Relaxed structures: V3Sn

Biaxial strain was applied to V3Sn in the (001) plane. Positive strain is tensile. The atoms and the rest of the lattice relaxed, so that the only stress is the imposed one.

V3Sn (Pm-3n), +0.5% biaxial strain in the (001) plane, relaxed in PBE (VASP):
{"group": "P4_2/mmc", "cell": {"a": 4.988, "c": 4.932}, "sites": [["Sn", "2c", 0, 0.5, 0], ["V", "2e", 0, 0, 0.25], ["V", "4k", 0.2536, 0.5, 0.5]]}

V3Sn (Pm-3n), +1% biaxial strain in the (001) plane, relaxed in PBE (VASP):
{"group": "P4_2/mmc", "cell": {"a": 5.013, "c": 4.903}, "sites": [["Sn", "2c", 0, 0.5, 0], ["V", "2e", 0, 0, 0.25], ["V", "4k", 0.257, 0.5, 0.5]]}

V3Sn (Pm-3n), +1.5% biaxial strain in the (001) plane, relaxed in PBE (VASP):
{"group": "P4_2/mmc", "cell": {"a": 5.038, "c": 4.878}, "sites": [["Sn", "2c", 0, 0.5, 0], ["V", "2e", 0, 0, 0.25], ["V", "4k", 0.2597, 0.5, 0.5]]}

V3Sn (Pm-3n), +1.5% biaxial strain in the (001) plane, other dimensions held, relaxed in PBE (VASP):
{"group": "P4_2/mmc", "cell": {"a": 5.038, "c": 4.963}, "sites": [["Sn", "2c", 0, 0.5, 0], ["V", "2e", 0, 0, 0.25], ["V", "4k", 0.2551, 0.5, 0.5]]}
